Computed properties of Pd4Ge (Cmmm)

Pd4Ge was built from Pd4Si (Cmmm) by replacing Si by Ge.

Method
We optimised the atoms and lattice with plane-wave r2SCAN in our DFT code, keeping the symmetry. For comparison we relaxed it with the hybrid HSE06 (our DFT code), PBEsol (our DFT code) and the machine-learned potential PET-OMat-S.

Computing times, on virtual CPUs of a shared AMD EPYC server
Method | k-points | One run
r2SCAN (our DFT code) | 10×10×9 | 56 s on 1 CPU
PBEsol (our DFT code) | 10×10×9 | 48 s on 1 CPU
r2SCAN+rVV10 (our DFT code) | 10×10×9 | 34 s on 1 CPU
TM (VASP) | 10×10×9 | not given
HSE06 (our DFT code) | 8×8×7 | 47 s on 4 CPUs
PET-OMat-S | n/a | under 1 s on 1 CPU
One run is the wall time to compute the 5-atom cell from scratch, at fixed geometry with those k-points, plus any analysis of its bands, orbitals and charges, which differs between methods.

HSE06 tends to make a metal's bands too wide and its moments too large, so a GGA is often nearer to measurement. The density of states is a broadened average over interpolated bands, and can be 20% or more from the value at the Fermi level itself.

Structure
data_Pd4Ge
_symmetry_space_group_name_H-M 'Cmmm'
_symmetry_Int_Tables_number 65
_cell_length_a 4.032
_cell_length_b 9.985
_cell_length_c 3.925
_cell_angle_alpha 90
_cell_angle_beta 90
_cell_angle_gamma 90
loop_
_atom_site_label
_atom_site_fract_x
_atom_site_fract_y
_atom_site_fract_z
Ge1 0 0 0
Pd1 0 0.3528 0
Pd2 0 0.1496 0.5

Stability
At 0 K, r2SCAN finds no imaginary vibration at the zone centre.

Properties
Property | Method and value
Formation energy (eV/atom) | r2SCAN gives −0.341, HSE06 gives −0.487, PBEsol gives −0.334, PET-OMat-S gives −0.335
Volume per atom (Å³) | r2SCAN gives 15.80, HSE06 gives 15.79, PBEsol gives 15.47, PET-OMat-S gives 16.27
Bulk modulus (GPa) | HSE06 gives 158, PBEsol gives 176, PET-OMat-S gives 144
Density of states at E_F (states/eV per atom) | r2SCAN gives 0.39, HSE06 gives 0.27, PBEsol gives 0.45
Shear modulus (GPa) | HSE06 gives 52, PBEsol gives 55, PET-OMat-S gives 43
Debye temperature from elasticity (K) | HSE06 gives 297, PBEsol gives 304, PET-OMat-S gives 273
Highest phonon at Γ (cm⁻¹) | r2SCAN gives 239, HSE06 gives 242, PBEsol gives 249, PET-OMat-S gives 227

It has no band gap in r2SCAN, and the states at the Fermi level are mainly Pd d. It has none in HSE06 either.